Relaxed structures: IrB

In IrB, one B atom in 18 was replaced by C or Cl. All runs used one cell of 36 atoms, in which the atoms and the lattice relaxed.

IrB (P-6m2), relaxed in HSE12:
{"group": "P-6m2", "cell": {"a": 3.009, "c": 2.692}, "sites": [["B", "1e", "2/3", "1/3", 0], ["Ir", "1b", 0, 0, 0.5]]}

C substituting for B in IrB (P-6m2), 1 in 18, relaxed in r2SCAN:
{"group": "R3m", "cell": {"a": 9.113, "c": 16.148}, "sites": [["B", "3a", 0, 0, 0.1409], ["B", "3a", 0, 0, 0.3057], ["B", "3a", 0, 0, 0.4722], ["B", "3a", 0, 0, 0.6394], ["B", "3a", 0, 0, 0.8029], ["B", "18c", 0.0001, 0.3331, 0.139], ["B", "18c", 0.0003, 0.3334, 0.3054], ["C", "3a", 0, 0, 0.9722], ["Ir", "9b", 0.1095, 0.219, 0.8898], ["Ir", "9b", 0.1096, 0.2192, 0.0546], ["Ir", "9b", 0.1102, 0.5551, 0.3893], ["Ir", "9b", 0.1107, 0.5554, 0.8884], ["Ir", "9b", 0.1109, 0.2218, 0.5557], ["Ir", "9b", 0.1111, 0.5555, 0.0555]]}

C substituting for B in IrB (P-6m2), 1 in 18, relaxed in PBEsol:
{"group": "R3m", "cell": {"a": 9.069, "c": 16.122}, "sites": [["B", "3a", 0, 0, 0.1407], ["B", "3a", 0, 0, 0.3055], ["B", "3a", 0, 0, 0.4722], ["B", "3a", 0, 0, 0.6393], ["B", "3a", 0, 0, 0.8033], ["B", "18c", 0.0001, 0.333, 0.139], ["B", "18c", 0.0004, 0.3335, 0.3055], ["C", "3a", 0, 0, 0.9722], ["Ir", "9b", 0.1095, 0.219, 0.8899], ["Ir", "9b", 0.1095, 0.2191, 0.0546], ["Ir", "9b", 0.1104, 0.5552, 0.3893], ["Ir", "9b", 0.1107, 0.5553, 0.8884], ["Ir", "9b", 0.111, 0.2219, 0.5556], ["Ir", "9b", 0.1111, 0.2222, 0.3889]]}

C substituting for B in IrB (P-6m2), 1 in 18, relaxed in HSE06:
{"group": "R3m", "cell": {"a": 9.055, "c": 16.112}, "sites": [["B", "3a", 0, 0, 0.1403], ["B", "3a", 0, 0, 0.3057], ["B", "3a", 0, 0, 0.4722], ["B", "3a", 0, 0, 0.6394], ["B", "3a", 0, 0, 0.8035], ["B", "18c", 0, 0.3329, 0.139], ["B", "18c", 0.0003, 0.3335, 0.3054], ["C", "3a", 0, 0, 0.9722], ["Ir", "9b", 0.1096, 0.2192, 0.8901], ["Ir", "9b", 0.1097, 0.2194, 0.0544], ["Ir", "9b", 0.1107, 0.5553, 0.3894], ["Ir", "9b", 0.1108, 0.2217, 0.5557], ["Ir", "9b", 0.111, 0.5555, 0.8883], ["Ir", "9b", 0.1111, 0.2222, 0.3889]]}

C substituting for B in IrB (P-6m2), 1 in 18, relaxed in HSE12:
{"group": "R3m", "cell": {"a": 9.039, "c": 16.096}, "sites": [["B", "3a", 0, 0, 0.1401], ["B", "3a", 0, 0, 0.3057], ["B", "3a", 0, 0, 0.4722], ["B", "3a", 0, 0, 0.6394], ["B", "3a", 0, 0, 0.8037], ["B", "18c", 0.0003, 0.3336, 0.3054], ["B", "18c", 0.0004, 0.3337, 0.8057], ["C", "3a", 0, 0, 0.9723], ["Ir", "9b", 0.1096, 0.2193, 0.8901], ["Ir", "9b", 0.1098, 0.2196, 0.0543], ["Ir", "9b", 0.1108, 0.2216, 0.5557], ["Ir", "9b", 0.1109, 0.5555, 0.3894], ["Ir", "9b", 0.111, 0.5555, 0.8882], ["Ir", "9b", 0.1111, 0.2222, 0.3889]]}

Cl substituting for B in IrB (P-6m2), 1 in 18, relaxed in r2SCAN:
{"group": "R3m", "cell": {"a": 9.283, "c": 16.332}, "sites": [["B", "3a", 0, 0, 0.1173], ["B", "3a", 0, 0, 0.3105], ["B", "3a", 0, 0, 0.4785], ["B", "3a", 0, 0, 0.6495], ["B", "3a", 0, 0, 0.7596], ["B", "18c", 0.0005, 0.3405, 0.9776], ["B", "18c", 0.011, 0.3375, 0.1429], ["Cl", "3a", 0, 0, 0.8798], ["Ir", "9b", 0.055, 0.5275, 0.559], ["Ir", "9b", 0.0849, 0.5424, 0.3915], ["Ir", "9b", 0.0964, 0.5482, 0.7266], ["Ir", "9b", 0.1077, 0.2154, 0.5607], ["Ir", "9b", 0.1097, 0.2194, 0.3949], ["Ir", "9b", 0.11, 0.2199, 0.2279]]}

Cl substituting for B in IrB (P-6m2), 1 in 18, relaxed in PBEsol:
{"group": "R3m", "cell": {"a": 9.231, "c": 16.278}, "sites": [["B", "3a", 0, 0, 0.1276], ["B", "3a", 0, 0, 0.311], ["B", "3a", 0, 0, 0.4786], ["B", "3a", 0, 0, 0.6503], ["B", "3a", 0, 0, 0.7612], ["B", "18c", 0.0007, 0.3394, 0.9776], ["B", "18c", 0.0115, 0.3373, 0.142], ["Cl", "3a", 0, 0, 0.8791], ["Ir", "9b", 0.0566, 0.5283, 0.5587], ["Ir", "9b", 0.0852, 0.5426, 0.3916], ["Ir", "9b", 0.1024, 0.5512, 0.7258], ["Ir", "9b", 0.1079, 0.2159, 0.5605], ["Ir", "9b", 0.1096, 0.2191, 0.3945], ["Ir", "9b", 0.1096, 0.2192, 0.2272]]}

Cl substituting for B in IrB (P-6m2), 1 in 18, relaxed in HSE06:
{"group": "R3m", "cell": {"a": 9.216, "c": 16.302}, "sites": [["B", "3a", 0, 0, 0.1258], ["B", "3a", 0, 0, 0.3089], ["B", "3a", 0, 0, 0.4791], ["B", "3a", 0, 0, 0.6515], ["B", "3a", 0, 0, 0.7616], ["B", "18c", 0.001, 0.3394, 0.9782], ["B", "18c", 0.0107, 0.3369, 0.1417], ["Cl", "3a", 0, 0, 0.8777], ["Ir", "9b", 0.0571, 0.5285, 0.5586], ["Ir", "9b", 0.0855, 0.5428, 0.3913], ["Ir", "9b", 0.1006, 0.5503, 0.7262], ["Ir", "9b", 0.1074, 0.2149, 0.5606], ["Ir", "9b", 0.1089, 0.2178, 0.3944], ["Ir", "9b", 0.111, 0.5555, 0.8942]]}

Cl substituting for B in IrB (P-6m2), 1 in 18, relaxed in HSE12:
{"group": "R3m", "cell": {"a": 9.198, "c": 16.295}, "sites": [["B", "3a", 0, 0, 0.1258], ["B", "3a", 0, 0, 0.3086], ["B", "3a", 0, 0, 0.4789], ["B", "3a", 0, 0, 0.652], ["B", "3a", 0, 0, 0.7617], ["B", "18c", 0.001, 0.3393, 0.9783], ["B", "18c", 0.0107, 0.3368, 0.1417], ["Cl", "3a", 0, 0, 0.8772], ["Ir", "9b", 0.0574, 0.5287, 0.5586], ["Ir", "9b", 0.0853, 0.5426, 0.3912], ["Ir", "9b", 0.1004, 0.5502, 0.7263], ["Ir", "9b", 0.1073, 0.2146, 0.5606], ["Ir", "9b", 0.1088, 0.2177, 0.3943], ["Ir", "9b", 0.1105, 0.5552, 0.8942]]}
